Relaxed structures: Li6VCl8

One point defect at a time was put into Li6VCl8: Li vacancy; Cl vacancy (5-fold site); Cl vacancy (6-fold site). The perfect cell has 30 atoms. Its lattice was held, and the atoms relaxed.

Li6VCl8 (Fm-3m), spin-polarized, relaxed in r2SCAN (VASP):
{"group": "Fm-3m", "cell": {"a": 10.211}, "sites": [["Cl", "8c", 0.25, 0.25, 0.25], ["Cl", "24e", 0, 0, 0.2431], ["Li", "24d", 0, 0.25, 0.25], ["V", "4a", 0, 0, 0]]}

Li6VCl8 (Fm-3m), spin-polarized, relaxed in LDA (GPAW):
{"group": "Fm-3m", "cell": {"a": 9.945}, "sites": [["Cl", "8c", 0.25, 0.25, 0.25], ["Cl", "24e", 0, 0, 0.243], ["Li", "24d", 0, 0.25, 0.25], ["V", "4a", 0, 0, 0]]}

A neutral Li vacancy in Li6VCl8 (Fm-3m), 30-atom cell, spin-polarized, relaxed in r2SCAN (VASP):
{"group": "C2/m", "cell": {"a": 10.211, "b": 10.211, "c": 10.211, "beta": 90.0}, "sites": [["Cl", "4g", 0, 0.24, 0], ["Cl", "4h", 0, 0.2493, 0.5], ["Cl", "4i", 0.0119, 0.5, 0.743], ["Cl", "4i", 0.0133, 0, 0.2548], ["Cl", "4i", 0.2485, 0, 0.0151], ["Cl", "4i", 0.2491, 0, 0.4899], ["Cl", "8j", 0.2487, 0.2589, 0.7486], ["Li", "2a", 0, 0, 0], ["Li", "2c", 0, 0, 0.5], ["Li", "2d", 0, 0.5, 0.5], ["Li", "4e", 0.25, 0.25, 0], ["Li", "4f", 0.25, 0.25, 0.5], ["Li", "8j", 0.0029, 0.2552, 0.2404], ["V", "4i", 0.2472, 0.5, 0.7514]]}

A neutral Li vacancy in Li6VCl8 (Fm-3m), 30-atom cell, spin-polarized, relaxed in LDA (GPAW):
{"group": "C2/m", "cell": {"a": 9.945, "b": 9.945, "c": 9.945, "beta": 90.0}, "sites": [["Cl", "4g", 0, 0.2424, 0], ["Cl", "4h", 0, 0.2492, 0.5], ["Cl", "4i", 0.0106, 0.5, 0.7452], ["Cl", "4i", 0.0116, 0, 0.2536], ["Cl", "4i", 0.2493, 0, 0.4906], ["Cl", "4i", 0.25, 0, 0.0131], ["Cl", "8j", 0.249, 0.2592, 0.7485], ["Li", "2a", 0, 0, 0], ["Li", "2c", 0, 0, 0.5], ["Li", "2d", 0, 0.5, 0.5], ["Li", "4e", 0.25, 0.25, 0], ["Li", "4f", 0.25, 0.25, 0.5], ["Li", "8j", 0.0018, 0.2552, 0.2413], ["V", "4i", 0.2476, 0.5, 0.7518]]}

A neutral Cl vacancy (5-fold site) in Li6VCl8 (Fm-3m), 30-atom cell, spin-polarized, relaxed in r2SCAN (VASP):
{"group": "P4mm", "cell": {"a": 7.22, "c": 10.211}, "sites": [["Cl", "1a", 0, 0, 0.2413], ["Cl", "1b", 0.5, 0.5, 0.2582], ["Cl", "1b", 0.5, 0.5, 0.744], ["Cl", "2c", 0, 0.5, 0.2502], ["Cl", "2c", 0, 0.5, 0.7495], ["Cl", "4d", 0.2436, 0.2436, 0.996], ["Cl", "4d", 0.2564, 0.2564, 0.5034], ["Li", "2c", 0, 0.5, 0.0005], ["Li", "2c", 0, 0.5, 0.4996], ["Li", "4d", 0.2474, 0.2474, 0.2488], ["Li", "4d", 0.2572, 0.2572, 0.7558], ["V", "1a", 0, 0, 0.9837], ["V", "1b", 0.5, 0.5, 0.5005]]}

A neutral Cl vacancy (5-fold site) in Li6VCl8 (Fm-3m), 30-atom cell, spin-polarized, relaxed in LDA (GPAW):
{"group": "P4mm", "cell": {"a": 7.032, "c": 9.945}, "sites": [["Cl", "1a", 0, 0, 0.2445], ["Cl", "1b", 0.5, 0.5, 0.2588], ["Cl", "1b", 0.5, 0.5, 0.7442], ["Cl", "2c", 0, 0.5, 0.2496], ["Cl", "2c", 0, 0.5, 0.749], ["Cl", "4d", 0.2429, 0.2429, 0.9961], ["Cl", "4d", 0.2565, 0.2565, 0.503], ["Li", "2c", 0, 0.5, 0.0001], ["Li", "2c", 0, 0.5, 0.4988], ["Li", "4d", 0.2472, 0.2472, 0.2488], ["Li", "4d", 0.2541, 0.2541, 0.7549], ["V", "1a", 0, 0, 0.9888], ["V", "1b", 0.5, 0.5, 0.5014]]}

A neutral Cl vacancy (6-fold site) in Li6VCl8 (Fm-3m), 30-atom cell, spin-polarized, relaxed in r2SCAN (VASP):
{"group": "P-4m2", "cell": {"a": 7.22, "c": 10.211}, "sites": [["Cl", "1b", 0.5, 0.5, 0], ["Cl", "1c", 0.5, 0.5, 0.5], ["Cl", "1d", 0, 0, 0.5], ["Cl", "2g", 0, 0.5, 0.0064], ["Cl", "2g", 0, 0.5, 0.4926], ["Cl", "8l", 0.2425, 0.2564, 0.2491], ["Li", "2e", 0, 0, 0.2469], ["Li", "2f", 0.5, 0.5, 0.2509], ["Li", "4h", 0.2508, 0.2508, 0], ["Li", "4i", 0.2494, 0.2494, 0.5], ["V", "2g", 0, 0.5, 0.2494]]}

A neutral Cl vacancy (6-fold site) in Li6VCl8 (Fm-3m), 30-atom cell, spin-polarized, relaxed in LDA (GPAW):
{"group": "P-4m2", "cell": {"a": 7.032, "c": 9.945}, "sites": [["Cl", "1b", 0.5, 0.5, 0], ["Cl", "1c", 0.5, 0.5, 0.5], ["Cl", "1d", 0, 0, 0.5], ["Cl", "2g", 0, 0.5, 0.0059], ["Cl", "2g", 0, 0.5, 0.492], ["Cl", "8l", 0.2422, 0.2561, 0.2487], ["Li", "2e", 0, 0, 0.2466], ["Li", "2f", 0.5, 0.5, 0.2488], ["Li", "4h", 0.2482, 0.2482, 0], ["Li", "4i", 0.2495, 0.2495, 0.5], ["V", "2g", 0, 0.5, 0.2489]]}
